Relaxed structures: Mo2As3

A uniaxial stress strained Mo2As3 along [001]. Positive strain is tensile. The atoms and the rest of the lattice relaxed, so that the only stress is the imposed one.

Mo2As3 (C2/m), relaxed in r2SCAN+rVV10:
{"group": "C2/m", "cell": {"a": 13.326, "b": 3.264, "c": 9.62, "beta": 124.56}, "sites": [["As", "4i", 0.086, 0, 0.8143], ["As", "4i", 0.1045, 0.5, 0.1293], ["As", "4i", 0.127, 0.5, 0.5466], ["Mo", "4i", 0.1496, 0, 0.3663], ["Mo", "4i", 0.2481, 0.5, 0.8721]]}

Mo2As3 (C2/m), -2% uniaxial strain along [001], relaxed in r2SCAN:
{"group": "C2/m", "cell": {"a": 13.208, "b": 3.319, "c": 9.47, "beta": 123.75}, "sites": [["As", "4i", 0.0863, 0, 0.8129], ["As", "4i", 0.1043, 0.5, 0.1294], ["As", "4i", 0.1256, 0.5, 0.546], ["Mo", "4i", 0.1503, 0, 0.3678], ["Mo", "4i", 0.2485, 0.5, 0.8722]]}

Mo2As3 (C2/m), -2% uniaxial strain along [001], relaxed in PBEsol:
{"group": "C2/m", "cell": {"a": 13.126, "b": 3.253, "c": 9.395, "beta": 123.45}, "sites": [["As", "4i", 0.0834, 0, 0.8115], ["As", "4i", 0.1043, 0.5, 0.1285], ["As", "4i", 0.1235, 0.5, 0.547], ["Mo", "4i", 0.1506, 0, 0.3668], ["Mo", "4i", 0.2476, 0.5, 0.872]]}

Mo2As3 (C2/m), -1% uniaxial strain along [001], relaxed in r2SCAN:
{"group": "C2/m", "cell": {"a": 13.301, "b": 3.298, "c": 9.567, "beta": 124.23}, "sites": [["As", "4i", 0.0866, 0, 0.8139], ["As", "4i", 0.1044, 0.5, 0.1293], ["As", "4i", 0.1272, 0.5, 0.5464], ["Mo", "4i", 0.1498, 0, 0.3668], ["Mo", "4i", 0.2484, 0.5, 0.8721]]}

Mo2As3 (C2/m), -1% uniaxial strain along [001], relaxed in PBEsol:
{"group": "C2/m", "cell": {"a": 13.213, "b": 3.231, "c": 9.491, "beta": 123.93}, "sites": [["As", "4i", 0.0835, 0, 0.8124], ["As", "4i", 0.1045, 0.5, 0.1286], ["As", "4i", 0.1247, 0.5, 0.5473], ["Mo", "4i", 0.1502, 0, 0.3661], ["Mo", "4i", 0.2475, 0.5, 0.872]]}

Mo2As3 (C2/m), +1% uniaxial strain along [001], relaxed in r2SCAN:
{"group": "C2/m", "cell": {"a": 13.516, "b": 3.251, "c": 9.761, "beta": 125.21}, "sites": [["As", "4i", 0.087, 0, 0.8163], ["As", "4i", 0.1049, 0.5, 0.1289], ["As", "4i", 0.1305, 0.5, 0.5469], ["Mo", "4i", 0.149, 0, 0.3648], ["Mo", "4i", 0.248, 0.5, 0.8718]]}

Mo2As3 (C2/m), +1% uniaxial strain along [001], relaxed in PBEsol:
{"group": "C2/m", "cell": {"a": 13.393, "b": 3.193, "c": 9.683, "beta": 124.93}, "sites": [["As", "4i", 0.0838, 0, 0.8141], ["As", "4i", 0.1051, 0.5, 0.1289], ["As", "4i", 0.127, 0.5, 0.5477], ["Mo", "4i", 0.1497, 0, 0.3652], ["Mo", "4i", 0.2472, 0.5, 0.8721]]}

Mo2As3 (C2/m), +2% uniaxial strain along [001], relaxed in r2SCAN:
{"group": "C2/m", "cell": {"a": 13.622, "b": 3.231, "c": 9.858, "beta": 125.72}, "sites": [["As", "4i", 0.0872, 0, 0.8175], ["As", "4i", 0.1051, 0.5, 0.1289], ["As", "4i", 0.1319, 0.5, 0.547], ["Mo", "4i", 0.1488, 0, 0.3642], ["Mo", "4i", 0.248, 0.5, 0.8717]]}

Mo2As3 (C2/m), +2% uniaxial strain along [001], relaxed in PBEsol:
{"group": "C2/m", "cell": {"a": 13.487, "b": 3.175, "c": 9.779, "beta": 125.45}, "sites": [["As", "4i", 0.084, 0, 0.8152], ["As", "4i", 0.1054, 0.5, 0.129], ["As", "4i", 0.1281, 0.5, 0.5478], ["Mo", "4i", 0.1495, 0, 0.3649], ["Mo", "4i", 0.2472, 0.5, 0.8721]]}

Mo2As3 (C2/m), +2% uniaxial strain along [001], relaxed in r2SCAN+rVV10:
{"group": "C2/m", "cell": {"a": 13.542, "b": 3.22, "c": 9.814, "beta": 125.58}, "sites": [["As", "4i", 0.0864, 0, 0.8169], ["As", "4i", 0.105, 0.5, 0.1289], ["As", "4i", 0.1301, 0.5, 0.5469], ["Mo", "4i", 0.1491, 0, 0.3647], ["Mo", "4i", 0.2479, 0.5, 0.8717]]}

Mo2As3 (C2/m), +2% uniaxial strain along [001], other dimensions held, relaxed in r2SCAN:
{"group": "C2/m", "cell": {"a": 13.492, "b": 3.275, "c": 9.857, "beta": 125.24}, "sites": [["As", "4i", 0.0879, 0, 0.8177], ["As", "4i", 0.105, 0.5, 0.1303], ["As", "4i", 0.1308, 0.5, 0.5468], ["Mo", "4i", 0.1487, 0, 0.3653], ["Mo", "4i", 0.2485, 0.5, 0.8722]]}

Mo2As3 (C2/m), +2% uniaxial strain along [001], other dimensions held, relaxed in PBEsol:
{"group": "C2/m", "cell": {"a": 13.388, "b": 3.211, "c": 9.779, "beta": 124.96}, "sites": [["As", "4i", 0.0847, 0, 0.8154], ["As", "4i", 0.1052, 0.5, 0.1301], ["As", "4i", 0.1278, 0.5, 0.548], ["Mo", "4i", 0.1493, 0, 0.3655], ["Mo", "4i", 0.2476, 0.5, 0.8725]]}
